Relaxed structures: Sr2Ca6RhAg

In Sr2Ca6RhAg, one Sr atom in 8 was replaced by Ba or La. All runs used one cell of 40 atoms, in which the atoms and the lattice relaxed.

Sr2Ca6RhAg (Fm-3m), relaxed in r2SCAN (VASP):
{"group": "Fm-3m", "cell": {"a": 11.604}, "sites": [["Ag", "4b", 0, 0, 0.5], ["Ca", "24e", 0, 0, 0.24], ["Rh", "4a", 0, 0, 0], ["Sr", "8c", 0.25, 0.25, 0.25]]}

Sr2Ca6RhAg (Fm-3m), relaxed in PBEsol (VASP):
{"group": "Fm-3m", "cell": {"a": 11.427}, "sites": [["Ag", "4b", 0, 0, 0.5], ["Ca", "24e", 0, 0, 0.2402], ["Rh", "4a", 0, 0, 0], ["Sr", "8c", 0.25, 0.25, 0.25]]}

Sr2Ca6RhAg (Fm-3m), relaxed in SG4 (VASP):
{"group": "Fm-3m", "cell": {"a": 11.484}, "sites": [["Ag", "4b", 0, 0, 0.5], ["Ca", "24e", 0, 0, 0.2401], ["Rh", "4a", 0, 0, 0], ["Sr", "8c", 0.25, 0.25, 0.25]]}

Ba substituting for Sr in Sr2Ca6RhAg (Fm-3m), 1 in 8, relaxed in r2SCAN (VASP):
{"group": "P-43m", "cell": {"a": 11.615}, "sites": [["Ag", "4e", 0.2488, 0.2488, 0.2488], ["Ba", "1a", 0, 0, 0], ["Ca", "12i", 0.0109, 0.2524, 0.7476], ["Ca", "12i", 0.2503, 0.2503, 0.5092], ["Rh", "4e", 0.2506, 0.2506, 0.7494], ["Sr", "1b", 0.5, 0.5, 0.5], ["Sr", "3c", 0, 0.5, 0.5], ["Sr", "3d", 0, 0, 0.5]]}

Ba substituting for Sr in Sr2Ca6RhAg (Fm-3m), 1 in 8, relaxed in PBEsol (VASP):
{"group": "P-43m", "cell": {"a": 11.437}, "sites": [["Ag", "4e", 0.2488, 0.2488, 0.2488], ["Ba", "1a", 0, 0, 0], ["Ca", "12i", 0.0107, 0.2521, 0.7479], ["Ca", "12i", 0.2505, 0.2505, 0.5089], ["Rh", "4e", 0.2507, 0.2507, 0.7493], ["Sr", "1b", 0.5, 0.5, 0.5], ["Sr", "3c", 0, 0.5, 0.5], ["Sr", "3d", 0, 0, 0.5]]}

Ba substituting for Sr in Sr2Ca6RhAg (Fm-3m), 1 in 8, relaxed in SG4 (VASP):
{"group": "P-43m", "cell": {"a": 11.493}, "sites": [["Ag", "4e", 0.2487, 0.2487, 0.2487], ["Ba", "1a", 0, 0, 0], ["Ca", "12i", 0.0109, 0.2521, 0.7479], ["Ca", "12i", 0.2505, 0.2505, 0.509], ["Rh", "4e", 0.2508, 0.2508, 0.7492], ["Sr", "1b", 0.5, 0.5, 0.5], ["Sr", "3c", 0, 0.5, 0.5], ["Sr", "3d", 0, 0, 0.5]]}

La substituting for Sr in Sr2Ca6RhAg (Fm-3m), 1 in 8, relaxed in r2SCAN (VASP):
{"group": "P-43m", "cell": {"a": 11.571}, "sites": [["Ag", "4e", 0.2517, 0.2517, 0.2517], ["Ca", "12i", 0.0085, 0.2458, 0.7542], ["Ca", "12i", 0.2494, 0.2494, 0.511], ["La", "1a", 0, 0, 0], ["Rh", "4e", 0.2492, 0.2492, 0.7508], ["Sr", "1b", 0.5, 0.5, 0.5], ["Sr", "3c", 0, 0.5, 0.5], ["Sr", "3d", 0, 0, 0.5]]}

La substituting for Sr in Sr2Ca6RhAg (Fm-3m), 1 in 8, relaxed in PBEsol (VASP):
{"group": "P-43m", "cell": {"a": 11.395}, "sites": [["Ag", "4e", 0.2521, 0.2521, 0.2521], ["Ca", "12i", 0.0079, 0.2454, 0.7546], ["Ca", "12i", 0.2493, 0.2493, 0.5111], ["La", "1a", 0, 0, 0], ["Rh", "4e", 0.2489, 0.2489, 0.7511], ["Sr", "1b", 0.5, 0.5, 0.5], ["Sr", "3c", 0, 0.5, 0.5], ["Sr", "3d", 0, 0, 0.5]]}

La substituting for Sr in Sr2Ca6RhAg (Fm-3m), 1 in 8, relaxed in SG4 (VASP):
{"group": "P-43m", "cell": {"a": 11.451}, "sites": [["Ag", "4e", 0.2522, 0.2522, 0.2522], ["Ca", "12i", 0.008, 0.2454, 0.7546], ["Ca", "12i", 0.2492, 0.2492, 0.5114], ["La", "1a", 0, 0, 0], ["Rh", "4e", 0.2488, 0.2488, 0.7512], ["Sr", "1b", 0.5, 0.5, 0.5], ["Sr", "3c", 0, 0.5, 0.5], ["Sr", "3d", 0, 0, 0.5]]}
